Relaxed structures: HfTaSi

Films of HfTaSi with (100) faces were cut to different thicknesses. Each has the bulk's composition, and bare surfaces. Indices refer to the conventional cell of the ordered crystal (P4/nmm). The in-plane lattice was held at the bulk's, and all atoms relaxed.

HfTaSi (P4/nmm), relaxed in PBEsol (our DFT code):
{"group": "P4/nmm", "origin": 2, "cell": {"a": 3.781, "c": 7.303}, "sites": [["Hf", "2c", 0.25, 0.25, 0.6376], ["Si", "2c", 0.25, 0.25, 0.2629], ["Ta", "2a", 0.25, 0.75, 0]]}

HfTaSi (P4/nmm), relaxed in r2SCAN+SOC (our DFT code):
{"group": "P4/nmm", "origin": 2, "cell": {"a": 3.804, "c": 7.329}, "sites": [["Hf", "2c", 0.25, 0.25, 0.638], ["Si", "2c", 0.25, 0.25, 0.2619], ["Ta", "2a", 0.25, 0.75, 0]]}

HfTaSi (P4/nmm), relaxed in SCAN+rVV10 (VASP):
{"group": "P4/nmm", "origin": 2, "cell": {"a": 3.776, "c": 7.304}, "sites": [["Hf", "2c", 0.25, 0.25, 0.6374], ["Si", "2c", 0.25, 0.25, 0.2634], ["Ta", "2a", 0.25, 0.75, 0]]}

The (100) surface of HfTaSi (P4/nmm), 5.7 Å film, relaxed in r2SCAN (our DFT code):
9
Lattice="3.8046 0 0 0 7.3386 0 0 0 16.7813" pbc="T T F"
Ta 0 0.057 6.402
Si 1.902 5.449 6.494
Hf 1.902 2.6 6.679
Ta 1.902 0.011 8.391
Si 0 1.863 8.391
Hf 0 4.662 8.391
Hf 1.902 2.6 10.103
Si 1.902 5.449 10.287
Ta 0 0.057 10.379

The (100) surface of HfTaSi (P4/nmm), 5.7 Å film, relaxed in PBEsol (our DFT code):
9
Lattice="3.7807 0 0 0 7.3026 0 0 0 16.7813" pbc="T T F"
Ta 0 0.058 6.424
Si 1.89 5.418 6.509
Hf 1.89 2.595 6.695
Ta 1.89 0.009 8.391
Si 0 1.862 8.391
Hf 0 4.624 8.391
Hf 1.89 2.595 10.086
Si 1.89 5.418 10.273
Ta 0 0.058 10.358

The (100) surface of HfTaSi (P4/nmm), 5.7 Å film, relaxed in r2SCAN+SOC (our DFT code):
9
Lattice="3.8045 0 0 0 7.329 0 0 0 16.7813" pbc="T T F"
Ta 0 0.055 6.396
Si 1.902 5.443 6.496
Hf 1.902 2.597 6.681
Ta 1.902 0.011 8.391
Si 0 1.858 8.391
Hf 0 4.661 8.391
Hf 1.902 2.597 10.1
Si 1.902 5.443 10.285
Ta 0 0.055 10.385

The (100) surface of HfTaSi (P4/nmm), 5.7 Å film, relaxed in SCAN+rVV10 (VASP):
9
Lattice="3.7757 0 0 0 7.3036 0 0 0 16.7813" pbc="T T F"
Ta 0 0.063 6.438
Si 1.888 5.416 6.508
Hf 1.888 2.593 6.698
Ta 1.888 0.009 8.391
Si 0 1.868 8.391
Hf 0 4.618 8.391
Hf 1.888 2.593 10.084
Ta 0 0.063 10.343
Si 1.888 5.416 10.274

The (100) surface of HfTaSi (P4/nmm), 7.6 Å film, relaxed in r2SCAN (our DFT code):
12
Lattice="3.8046 0 0 0 7.3386 0 0 0 18.6719" pbc="T T F"
Ta 0 0.038 6.427
Si 1.902 5.474 6.485
Hf 1.902 2.65 6.689
Ta 1.902 0.048 8.346
Si 0 1.929 8.41
Hf 0 4.702 8.366
Hf 1.902 2.636 10.306
Si 1.902 5.41 10.262
Ta 0 7.29 10.326
Hf 0 4.689 11.983
Si 0 1.865 12.187
Ta 1.902 7.301 12.245

The (100) surface of HfTaSi (P4/nmm), 7.6 Å film, relaxed in PBEsol (our DFT code):
12
Lattice="3.7807 0 0 0 7.3026 0 0 0 18.6719" pbc="T T F"
Ta 0 0.071 6.444
Si 1.89 5.454 6.496
Hf 1.89 2.649 6.715
Ta 1.89 0.047 8.35
Si 0 1.926 8.427
Hf 0 4.676 8.368
Si 1.89 5.377 10.245
Hf 1.89 2.626 10.304
Ta 0 7.256 10.322
Hf 0 4.654 11.957
Si 0 1.849 12.176
Ta 1.89 7.232 12.228

The (100) surface of HfTaSi (P4/nmm), 7.6 Å film, relaxed in r2SCAN+SOC (our DFT code):
12
Lattice="3.8045 0 0 0 7.329 0 0 0 18.6719" pbc="T T F"
Ta 0 0.033 6.422
Si 1.902 5.465 6.488
Hf 1.902 2.645 6.69
Ta 1.902 0.048 8.344
Si 0 1.924 8.408
Hf 0 4.699 8.368
Hf 1.902 2.63 10.304
Si 1.902 5.405 10.264
Ta 0 7.281 10.328
Hf 0 4.684 11.981
Si 0 1.864 12.184
Ta 1.902 7.296 12.25

The (100) surface of HfTaSi (P4/nmm), 7.6 Å film, relaxed in SCAN+rVV10 (VASP):
12
Lattice="3.7757 0 0 0 7.3036 0 0 0 18.6719" pbc="T T F"
Ta 0 0.052 6.467
Si 1.888 5.451 6.5
Hf 1.888 2.647 6.72
Ta 1.888 0.057 8.355
Si 0 1.937 8.43
Hf 0 4.676 8.366
Si 1.888 5.367 10.242
Hf 1.888 2.627 10.306
Ta 0 7.247 10.317
Hf 0 4.656 11.952
Si 0 1.853 12.172
Ta 1.888 7.251 12.205

The (100) surface of HfTaSi (P4/nmm), 9.5 Å film, relaxed in r2SCAN (our DFT code):
15
Lattice="3.8046 0 0 0 7.3386 0 0 0 20.5626" pbc="T T F"
Ta 0 0.053 6.41
Si 1.902 5.446 6.463
Hf 1.902 2.633 6.677
Ta 1.902 0.007 8.332
Si 0 1.907 8.4
Hf 0 4.673 8.381
Hf 1.902 2.635 10.281
Si 1.902 5.392 10.281
Ta 0 7.302 10.281
Ta 1.902 0.007 12.231
Si 0 1.907 12.163
Hf 0 4.673 12.182
Hf 1.902 2.633 13.886
Si 1.902 5.446 14.099
Ta 0 0.053 14.152

The (100) surface of HfTaSi (P4/nmm), 9.5 Å film, relaxed in PBEsol (our DFT code):
15
Lattice="3.7807 0 0 0 7.3026 0 0 0 20.5626" pbc="T T F"
Ta 0 0.056 6.44
Si 1.89 5.42 6.483
Hf 1.89 2.628 6.71
Ta 1.89 0.004 8.346
Si 0 1.901 8.418
Hf 0 4.644 8.391
Hf 1.89 2.622 10.281
Si 1.89 5.355 10.281
Ta 0 7.261 10.281
Si 0 1.901 12.144
Ta 1.89 0.004 12.217
Hf 0 4.644 12.171
Hf 1.89 2.628 13.853
Ta 0 0.056 14.123
Si 1.89 5.42 14.08

The (100) surface of HfTaSi (P4/nmm), 9.5 Å film, relaxed in r2SCAN+SOC (our DFT code):
15
Lattice="3.8045 0 0 0 7.329 0 0 0 20.5626" pbc="T T F"
Ta 0 0.053 6.402
Si 1.902 5.437 6.466
Hf 1.902 2.628 6.674
Ta 1.902 0.007 8.329
Si 0 1.903 8.398
Hf 0 4.67 8.382
Hf 1.902 2.629 10.281
Si 1.902 5.387 10.281
Ta 0 7.295 10.281
Ta 1.902 0.007 12.234
Si 0 1.903 12.165
Hf 0 4.67 12.18
Hf 1.902 2.628 13.888
Si 1.902 5.437 14.097
Ta 0 0.053 14.161

The (100) surface of HfTaSi (P4/nmm), 9.5 Å film, relaxed in SCAN+rVV10 (VASP):
15
Lattice="3.7757 0 0 0 7.3036 0 0 0 20.5626" pbc="T T F"
Ta 0 0.061 6.459
Si 1.888 5.42 6.479
Hf 1.888 2.623 6.712
Ta 1.888 0.005 8.35
Si 0 1.911 8.425
Hf 0 4.641 8.385
Hf 1.888 2.624 10.281
Si 1.888 5.346 10.281
Ta 0 7.259 10.281
Si 0 1.911 12.138
Ta 1.888 0.005 12.212
Hf 0 4.641 12.177
Hf 1.888 2.623 13.851
Ta 0 0.061 14.104
Si 1.888 5.42 14.083

The (100) surface of HfTaSi (P4/nmm), 11.3 Å film, relaxed in r2SCAN (our DFT code):
18
Lattice="3.8046 0 0 0 7.3386 0 0 0 22.4532" pbc="T T F"
Ta 0 0.071 6.411
Si 1.902 5.474 6.461
Hf 1.902 2.661 6.673
Ta 1.902 0.044 8.327
Si 0 1.943 8.401
Hf 0 4.706 8.372
Hf 1.902 2.66 10.295
Si 1.902 5.424 10.266
Ta 0 7.327 10.271
Ta 1.902 0.012 12.182
Si 0 1.914 12.187
Hf 0 4.679 12.158
Hf 1.902 2.632 14.081
Si 1.902 5.396 14.053
Ta 0 7.294 14.126
Hf 0 4.678 15.78
Si 0 1.865 15.992
Ta 1.902 7.268 16.042

The (100) surface of HfTaSi (P4/nmm), 11.3 Å film, relaxed in PBEsol (our DFT code):
18
Lattice="3.7807 0 0 0 7.3026 0 0 0 22.4532" pbc="T T F"
Ta 0 0.092 6.442
Si 1.89 5.456 6.487
Hf 1.89 2.663 6.712
Ta 1.89 0.046 8.347
Si 0 1.941 8.426
Hf 0 4.681 8.388
Hf 1.89 2.649 10.306
Si 1.89 5.389 10.269
Ta 0 7.291 10.279
Hf 0 4.654 12.147
Ta 1.89 0.012 12.174
Si 0 1.914 12.184
Si 1.89 5.362 14.027
Hf 1.89 2.621 14.065
Ta 0 7.256 14.106
Hf 0 4.64 15.741
Si 0 1.846 15.966
Ta 1.89 7.21 16.011

The (100) surface of HfTaSi (P4/nmm), 11.3 Å film, relaxed in r2SCAN+SOC (our DFT code):
18
Lattice="3.8045 0 0 0 7.329 0 0 0 22.4532" pbc="T T F"
Ta 0 0.068 6.404
Si 1.902 5.465 6.464
Hf 1.902 2.655 6.671
Ta 1.902 0.043 8.326
Si 0 1.938 8.398
Hf 0 4.702 8.374
Hf 1.902 2.654 10.294
Si 1.902 5.418 10.267
Ta 0 7.318 10.271
Ta 1.902 0.011 12.183
Si 0 1.911 12.187
Hf 0 4.675 12.159
Hf 1.902 2.627 14.08
Si 1.902 5.391 14.055
Ta 0 7.286 14.128
Hf 0 4.674 15.782
Si 0 1.864 15.989
Ta 1.902 7.261 16.049

The (100) surface of HfTaSi (P4/nmm), 11.3 Å film, relaxed in SCAN+rVV10 (VASP):
18
Lattice="3.7757 0 0 0 7.3036 0 0 0 22.4532" pbc="T T F"
Ta 0 0.089 6.461
Si 1.888 5.454 6.49
Hf 1.888 2.664 6.721
Ta 1.888 0.052 8.348
Si 0 1.951 8.434
Hf 0 4.682 8.392
Hf 1.888 2.652 10.309
Si 1.888 5.387 10.269
Ta 0 7.292 10.28
Hf 0 4.652 12.145
Ta 1.888 0.012 12.173
Si 0 1.917 12.184
Si 1.888 5.352 14.019
Hf 1.888 2.621 14.061
Ta 0 7.252 14.106
Hf 0 4.64 15.732
Si 0 1.85 15.963
Ta 1.888 7.215 15.992
